Relaxed structures: GaAlO3

In GaAlO3, every O atom was replaced by S or Se. Each began in the structure of GaAlO3, and the atoms and the lattice relaxed within its symmetry.

GaAlO3 (Pmn21), relaxed in PBE+D3(BJ) (GPAW):
{"group": "Pmn2_1", "cell": {"a": 3.103, "b": 4.546, "c": 9.845}, "sites": [["Al", "2a", 0, 0.9064, 0.8374], ["Ga", "2a", 0, 0.5974, 0.1615], ["O", "2a", 0, 0.6244, 0.7061], ["O", "2a", 0, 0.7591, 0.9951], ["O", "2a", 0, 0.9017, 0.2999]]}

GaAlO3 (Pmn21), relaxed in PBE (CP2K):
{"group": "Pmn2_1", "cell": {"a": 3.096, "b": 4.751, "c": 9.956}, "sites": [["Al", "2a", 0, 0.8464, 0.8319], ["Ga", "2a", 0, 0.6558, 0.1664], ["O", "2a", 0, 0.5398, 0.7225], ["O", "2a", 0, 0.7567, 0.9959], ["O", "2a", 0, 0.9797, 0.2833]]}

GaAlS3 (Pmn21), unstable to distortion according to a learned potential, relaxed in PBE+D3(BJ) (GPAW):
{"group": "Pmn2_1", "cell": {"a": 3.679, "b": 5.356, "c": 11.281}, "sites": [["Al", "2a", 0, 0.9441, 0.8319], ["Ga", "2a", 0, 0.553, 0.1574], ["S", "2a", 0, 0.7139, 0.6608], ["S", "2a", 0, 0.7921, 0.3308], ["S", "2a", 0, 0.8457, 0.0191]]}

GaAlS3 (Pmn21), unstable to distortion according to a learned potential, relaxed in PBE (CP2K):
{"group": "Pmn2_1", "cell": {"a": 3.718, "b": 5.477, "c": 11.642}, "sites": [["Al", "2a", 0, 0.9139, 0.8322], ["Ga", "2a", 0, 0.587, 0.1572], ["S", "2a", 0, 0.6727, 0.6699], ["S", "2a", 0, 0.8319, 0.3218], ["S", "2a", 0, 0.8612, 0.0188]]}

GaAlSe3 (Pmn21), unstable to distortion according to a learned potential, relaxed in PBE+D3(BJ) (GPAW):
{"group": "Pmn2_1", "cell": {"a": 3.86, "b": 5.671, "c": 11.793}, "sites": [["Al", "2a", 0, 0.938, 0.8293], ["Ga", "2a", 0, 0.5549, 0.1594], ["Se", "2a", 0, 0.7158, 0.6532], ["Se", "2a", 0, 0.7896, 0.3349], ["Se", "2a", 0, 0.8574, 0.0231]]}

GaAlSe3 (Pmn21), unstable to distortion according to a learned potential, relaxed in PBE (CP2K):
{"group": "Pmn2_1", "cell": {"a": 3.924, "b": 5.819, "c": 12.17}, "sites": [["Al", "2a", 0, 0.9138, 0.8302], ["Ga", "2a", 0, 0.5828, 0.1589], ["Se", "2a", 0, 0.6833, 0.6613], ["Se", "2a", 0, 0.8223, 0.3274], ["Se", "2a", 0, 0.8704, 0.0223]]}
